Relaxed structures: YCuO2

In YCuO2, one Cu atom in 8 was replaced by Ge, In or Sb. All runs used one cell of 32 atoms, in which the atoms and the lattice relaxed.

Ge substituting for Cu in YCuO2 (P63/mmc), 1 in 8, spin-polarized, relaxed in r2SCAN (our DFT code):
{"group": "Amm2", "cell": {"a": 11.233, "b": 7.097, "c": 12.296}, "sites": [["Cu", "2a", 0, 0, 0.6784], ["Cu", "2b", 0.5, 0, 0.3261], ["Cu", "2b", 0.5, 0, 0.8309], ["Cu", "4d", 0, 0.2332, 0.3805], ["Cu", "4e", 0.5, 0.2434, 0.0876], ["Ge", "2a", 0, 0, 0.2376], ["O", "4c", 0.1444, 0, 0.1601], ["O", "4c", 0.1608, 0, 0.6649], ["O", "4c", 0.3386, 0, 0.3289], ["O", "4c", 0.339, 0, 0.8317], ["O", "8f", 0.1621, 0.25, 0.4192], ["O", "8f", 0.3394, 0.2462, 0.0858], ["Y", "4c", 0.2477, 0, 0.9988], ["Y", "4c", 0.2533, 0, 0.4997], ["Y", "8f", 0.2473, 0.2472, 0.7505]]}

Ge substituting for Cu in YCuO2 (P63/mmc), 1 in 8, spin-polarized, relaxed in PBEsol (our DFT code):
{"group": "Amm2", "cell": {"a": 11.162, "b": 7.054, "c": 12.233}, "sites": [["Cu", "2a", 0, 0, 0.6869], ["Cu", "2b", 0.5, 0, 0.3276], ["Cu", "2b", 0.5, 0, 0.8314], ["Cu", "4d", 0, 0.2397, 0.3757], ["Cu", "4e", 0.5, 0.2449, 0.0866], ["Ge", "2a", 0, 0, 0.2375], ["O", "4c", 0.1463, 0, 0.1598], ["O", "4c", 0.1606, 0, 0.6654], ["O", "4c", 0.3383, 0, 0.3299], ["O", "4c", 0.3389, 0, 0.8318], ["O", "8f", 0.1615, 0.2492, 0.9192], ["O", "8f", 0.3391, 0.2474, 0.0854], ["Y", "4c", 0.2489, 0, 0.9987], ["Y", "4c", 0.2519, 0, 0.4997], ["Y", "8f", 0.2476, 0.2473, 0.7505]]}

In substituting for Cu in YCuO2 (P63/mmc), 1 in 8, relaxed in r2SCAN (our DFT code):
{"group": "Amm2", "cell": {"a": 11.484, "b": 7.048, "c": 12.295}, "sites": [["Cu", "2a", 0, 0, 0.1592], ["Cu", "2a", 0, 0, 0.6652], ["Cu", "2b", 0.5, 0, 0.8322], ["Cu", "4d", 0, 0.2416, 0.9184], ["Cu", "4e", 0.5, 0.2396, 0.5792], ["In", "2b", 0.5, 0, 0.4035], ["O", "4c", 0.1565, 0, 0.6652], ["O", "4c", 0.1572, 0, 0.1615], ["O", "4c", 0.3295, 0, 0.327], ["O", "4c", 0.3415, 0, 0.8307], ["O", "8f", 0.158, 0.2452, 0.9172], ["O", "8f", 0.3387, 0.2484, 0.5851], ["Y", "4c", 0.2405, 0, 0.5], ["Y", "4c", 0.2552, 0, 0.9997], ["Y", "8f", 0.2447, 0.2493, 0.2483]]}

In substituting for Cu in YCuO2 (P63/mmc), 1 in 8, relaxed in PBEsol (our DFT code):
{"group": "Amm2", "cell": {"a": 11.415, "b": 7.007, "c": 12.23}, "sites": [["Cu", "2a", 0, 0, 0.1576], ["Cu", "2a", 0, 0, 0.6654], ["Cu", "2b", 0.5, 0, 0.8329], ["Cu", "4d", 0, 0.2393, 0.9191], ["Cu", "4e", 0.5, 0.2372, 0.5787], ["In", "2b", 0.5, 0, 0.4031], ["O", "4c", 0.1566, 0, 0.6652], ["O", "4c", 0.1576, 0, 0.1608], ["O", "4c", 0.3277, 0, 0.3274], ["O", "4c", 0.3413, 0, 0.8303], ["O", "8f", 0.1582, 0.2439, 0.9174], ["O", "8f", 0.3387, 0.2473, 0.5854], ["Y", "4c", 0.2396, 0, 0.4998], ["Y", "4c", 0.2568, 0, 0.9997], ["Y", "8f", 0.2439, 0.2493, 0.2484]]}

In substituting for Cu in YCuO2 (P63/mmc), 1 in 8, relaxed in SG4 (VASP):
{"group": "Amm2", "cell": {"a": 11.458, "b": 6.997, "c": 12.216}, "sites": [["Cu", "2a", 0, 0, 0.1573], ["Cu", "2a", 0, 0, 0.6648], ["Cu", "2b", 0.5, 0, 0.8336], ["Cu", "4d", 0, 0.2397, 0.9194], ["Cu", "4e", 0.5, 0.236, 0.5786], ["In", "2b", 0.5, 0, 0.4022], ["O", "4c", 0.1568, 0, 0.6651], ["O", "4c", 0.1578, 0, 0.1609], ["O", "4c", 0.328, 0, 0.327], ["O", "4c", 0.341, 0, 0.8305], ["O", "8f", 0.1585, 0.2443, 0.9175], ["O", "8f", 0.3384, 0.2475, 0.5855], ["Y", "4c", 0.2405, 0, 0.4999], ["Y", "4c", 0.2566, 0, 0.9997], ["Y", "8f", 0.2438, 0.2494, 0.2484]]}

Sb substituting for Cu in YCuO2 (P63/mmc), 1 in 8, spin-polarized, relaxed in r2SCAN (our DFT code):
{"group": "P-6m2", "cell": {"a": 7.045, "c": 11.575}, "sites": [["Cu", "1f", "2/3", "1/3", 0.5], ["Cu", "3j", 0.5069, 0.0138, 0], ["Cu", "3k", 0.178, 0.356, 0.5], ["O", "2g", 0, 0, 0.1858], ["O", "2i", "2/3", "1/3", 0.3456], ["O", "6n", 0.1735, 0.3469, 0.3432], ["O", "6n", 0.5044, 0.0087, 0.1596], ["Sb", "1a", 0, 0, 0], ["Y", "2h", "1/3", "2/3", 0.2411], ["Y", "6n", 0.3359, 0.168, 0.2597]]}

Sb substituting for Cu in YCuO2 (P63/mmc), 1 in 8, spin-polarized, relaxed in PBEsol (our DFT code):
{"group": "P-6m2", "cell": {"a": 7.004, "c": 11.501}, "sites": [["Cu", "1f", "2/3", "1/3", 0.5], ["Cu", "3j", 0.5079, 0.0157, 0], ["Cu", "3k", 0.1805, 0.3609, 0.5], ["O", "2g", 0, 0, 0.1867], ["O", "2i", "2/3", "1/3", 0.3455], ["O", "6n", 0.1741, 0.3482, 0.3428], ["O", "6n", 0.5049, 0.0099, 0.1598], ["Sb", "1a", 0, 0, 0], ["Y", "2h", "1/3", "2/3", 0.2395], ["Y", "6n", 0.3359, 0.168, 0.2603]]}
